Computed properties of Ti3Rh2Cu (P-3m1)

Ti3Rh2Cu was modelled from Ti3Co2Cu (P-3m1; itself made from TiCo by substitution) by replacing Co by Ni, then replacing Ni by Rh.

Method
The geometry is from r2SCAN (VASP, 500 eV cutoff) under symmetry constraints. Single-point runs followed with RPA@r2SCAN (VASP). Values from PBEsol (GPAW) follow a separate relaxation.

Computing times, on virtual CPUs of a shared Intel Xeon server
Method | k-points | One run
r2SCAN (VASP) | 11×11×8 | not given
r2SCAN (GPAW) | 11×11×8 | 3.4 min on 8 CPUs
PBEsol (GPAW) | 11×11×8 | 2.1 min on 4 CPUs
MVS (VASP) | 11×11×8 | not given
RPA@r2SCAN (VASP) | n/a | not given
One run is the wall time to compute the 6-atom cell from scratch, at fixed geometry with those k-points, plus any analysis of its bands, orbitals and charges, which differs between methods. The RPA's time for a cell covers about twenty starts of its program, on the primitive cell and several k-meshes, which count as one run.

A machine-learned potential finds that this structure, once disturbed, distorts and gains at least 8 meV per atom. The RPA's numerical error is about 5 meV per atom in a crystal with a clear gap and 15 in one without, or at times three times that, so it doesn't resolve smaller differences. The density of states is a broadened average over interpolated bands, and can be 20% or more from the value at the Fermi level itself.

Structure
The crystal is trigonal (P-3m1). Its primitive cell in POSCAR format:
Ti3Rh2Cu
1.0
4.3441 0 0
-2.172 3.7621 0
0 0 5.3828
Ti Rh Cu
3 2 1
Direct
0.3333 0.6667 0.1667
0.6667 0.3333 0.8333
0 0 0.5
0.6667 0.3333 0.3247
0.3333 0.6667 0.6753
0 0 0

Stability
At 0 K, the machine-learned potential MACE-MPA-0 finds it unstable, with imaginary vibration at the zone centre (down to 57i cm⁻¹).

Properties
Formation energy (eV/atom): r2SCAN gives −0.564, PBEsol gives −0.525, RPA@r2SCAN gives −0.533
Volume per atom (Å³): r2SCAN gives 14.66, PBEsol gives 14.38
Density of states at E_F (states/eV per atom): r2SCAN gives 0.97, PBEsol gives 1.05

It has no band gap in r2SCAN, and the states at the Fermi level are mainly Ti d and Rh d.